Relaxed structures: AgCu7

In AgCu7, one Ag atom in 4 was replaced by Li, In or Au. All runs used one cell of 32 atoms, in which the atoms and the lattice relaxed.

Li substituting for Ag in AgCu7 (Cmmm), 1 in 4, relaxed in r2SCAN:
{"group": "Fmmm", "cell": {"a": 7.207, "b": 10.34, "c": 20.682}, "sites": [["Ag", "4a", 0, 0, 0], ["Ag", "8c", 0, 0.25, 0.25], ["Cu", "8h", 0, 0.2468, 0.5], ["Cu", "8i", 0, 0, 0.1264], ["Cu", "8i", 0, 0, 0.2499], ["Cu", "8i", 0, 0, 0.3751], ["Cu", "16m", 0, 0.25, 0.3779], ["Cu", "32p", 0.2456, 0.1275, 0.4367], ["Cu", "32p", 0.2497, 0.1208, 0.3156], ["Li", "4b", 0, 0, 0.5]]}

Li substituting for Ag in AgCu7 (Cmmm), 1 in 4, relaxed in PBEsol:
{"group": "Fmmm", "cell": {"a": 7.179, "b": 10.291, "c": 20.576}, "sites": [["Ag", "4a", 0, 0, 0], ["Ag", "8c", 0, 0.25, 0.25], ["Cu", "8h", 0, 0.247, 0.5], ["Cu", "8i", 0, 0, 0.1263], ["Cu", "8i", 0, 0, 0.2499], ["Cu", "8i", 0, 0, 0.375], ["Cu", "16m", 0, 0.2499, 0.3778], ["Cu", "32p", 0.2458, 0.1273, 0.4368], ["Cu", "32p", 0.2497, 0.1211, 0.3154], ["Li", "4b", 0, 0, 0.5]]}

In substituting for Ag in AgCu7 (Cmmm), 1 in 4, relaxed in r2SCAN:
{"group": "Fmmm", "cell": {"a": 7.298, "b": 10.39, "c": 20.785}, "sites": [["Ag", "4a", 0, 0, 0], ["Ag", "8c", 0, 0.25, 0.25], ["Cu", "8h", 0, 0.2489, 0], ["Cu", "8i", 0, 0, 0.1278], ["Cu", "8i", 0, 0, 0.25], ["Cu", "8i", 0, 0, 0.3715], ["Cu", "16m", 0, 0.2496, 0.3766], ["Cu", "32p", 0.2478, 0.1296, 0.0658], ["Cu", "32p", 0.2497, 0.121, 0.1856], ["In", "4b", 0, 0, 0.5]]}

In substituting for Ag in AgCu7 (Cmmm), 1 in 4, relaxed in PBEsol:
{"group": "Fmmm", "cell": {"a": 7.261, "b": 10.343, "c": 20.689}, "sites": [["Ag", "4a", 0, 0, 0], ["Ag", "8c", 0, 0.25, 0.25], ["Cu", "8h", 0, 0.2488, 0], ["Cu", "8i", 0, 0, 0.1277], ["Cu", "8i", 0, 0, 0.2499], ["Cu", "8i", 0, 0, 0.3716], ["Cu", "16m", 0, 0.2494, 0.3765], ["Cu", "32p", 0.2477, 0.1294, 0.0657], ["Cu", "32p", 0.2496, 0.1212, 0.1857], ["In", "4b", 0, 0, 0.5]]}

Au substituting for Ag in AgCu7 (Cmmm), 1 in 4, relaxed in r2SCAN:
{"group": "Fmmm", "cell": {"a": 7.231, "b": 10.408, "c": 20.785}, "sites": [["Ag", "4a", 0, 0, 0], ["Ag", "8c", 0, 0.25, 0.25], ["Au", "4b", 0, 0, 0.5], ["Cu", "8h", 0, 0.2497, 0], ["Cu", "8i", 0, 0, 0.1272], ["Cu", "8i", 0, 0, 0.2502], ["Cu", "8i", 0, 0, 0.3728], ["Cu", "16m", 0, 0.2489, 0.123], ["Cu", "32p", 0.2498, 0.1208, 0.3149], ["Cu", "32p", 0.2499, 0.1292, 0.435]]}

Au substituting for Ag in AgCu7 (Cmmm), 1 in 4, relaxed in PBEsol:
{"group": "Fmmm", "cell": {"a": 7.201, "b": 10.359, "c": 20.675}, "sites": [["Ag", "4a", 0, 0, 0], ["Ag", "8c", 0, 0.25, 0.25], ["Au", "4b", 0, 0, 0.5], ["Cu", "8h", 0, 0.2497, 0], ["Cu", "8i", 0, 0, 0.1271], ["Cu", "8i", 0, 0, 0.2501], ["Cu", "8i", 0, 0, 0.3729], ["Cu", "16m", 0, 0.2491, 0.1231], ["Cu", "32p", 0.2499, 0.1211, 0.3147], ["Cu", "32p", 0.2499, 0.1289, 0.0649]]}
